Relaxed structures: In4GaAs2Sb3

Biaxial strain was applied to In4GaAs2Sb3 in the (001) plane. Positive strain is tensile. Indices refer to the conventional cell of the ordered crystal (Cm). On the hexagonal axes of the simpler crystal in which Ga and In aren't told apart, (001) is of the type {0001}. The atoms and the rest of the lattice relaxed, so that the only stress is the imposed one.

In4GaAs2Sb3 (R3m), +1% biaxial strain in the (001) plane, relaxed in PBE (VASP):
{"group": "Cm", "cell": {"a": 7.896, "b": 4.56, "c": 18.546, "beta": 98.16}, "sites": [["As", "2a", 0.0491, 0.5, 0.6471], ["As", "2a", 0.248, 0.5, 0.2442], ["Ga", "2a", 0.4029, 0, 0.2089], ["In", "2a", 0.0015, 0, 0.0052], ["In", "2a", 0.0977, 0.5, 0.7927], ["In", "2a", 0.2011, 0, 0.6033], ["In", "2a", 0.2968, 0.5, 0.3904], ["Sb", "2a", 0.1491, 0, 0.447], ["Sb", "2a", 0.3537, 0, 0.0615], ["Sb", "2a", 0.4501, 0.5, 0.8497]]}

In4GaAs2Sb3 (R3m), +2% biaxial strain in the (001) plane, relaxed in PBE (VASP):
{"group": "Cm", "cell": {"a": 7.975, "b": 4.605, "c": 18.434, "beta": 98.28}, "sites": [["As", "2a", 0.0488, 0.5, 0.6469], ["As", "2a", 0.248, 0.5, 0.2438], ["Ga", "2a", 0.403, 0, 0.209], ["In", "2a", 0.0019, 0, 0.0058], ["In", "2a", 0.0978, 0.5, 0.7936], ["In", "2a", 0.2011, 0, 0.6038], ["In", "2a", 0.2972, 0.5, 0.391], ["Sb", "2a", 0.149, 0, 0.4465], ["Sb", "2a", 0.3535, 0, 0.0606], ["Sb", "2a", 0.4497, 0.5, 0.8491]]}

In4GaAs2Sb3 (R3m), +3% biaxial strain in the (001) plane, relaxed in PBE (VASP):
{"group": "Cm", "cell": {"a": 8.053, "b": 4.65, "c": 18.342, "beta": 98.4}, "sites": [["As", "2a", 0.2521, 0, 0.7565], ["As", "2a", 0.4514, 0, 0.3534], ["Ga", "2a", 0.0969, 0.5, 0.7908], ["In", "2a", 0.2027, 0, 0.6085], ["In", "2a", 0.2988, 0.5, 0.3957], ["In", "2a", 0.4021, 0, 0.2058], ["In", "2a", 0.4977, 0.5, 0.9937], ["Sb", "2a", 0.0506, 0, 0.1514], ["Sb", "2a", 0.1465, 0.5, 0.9401], ["Sb", "2a", 0.3512, 0.5, 0.554]]}

In4GaAs2Sb3 (R3m), +3% biaxial strain in the (001) plane, other dimensions held, relaxed in PBE (VASP):
{"group": "Cm", "cell": {"a": 8.053, "b": 4.65, "c": 18.652, "beta": 98.29}, "sites": [["As", "2a", 0.0489, 0.5, 0.6474], ["As", "2a", 0.2483, 0.5, 0.2444], ["Ga", "2a", 0.403, 0, 0.2085], ["In", "2a", 0.002, 0, 0.0056], ["In", "2a", 0.0977, 0.5, 0.7936], ["In", "2a", 0.201, 0, 0.6036], ["In", "2a", 0.2971, 0.5, 0.3911], ["Sb", "2a", 0.1489, 0, 0.4465], ["Sb", "2a", 0.3536, 0, 0.0603], ["Sb", "2a", 0.4496, 0.5, 0.8491]]}
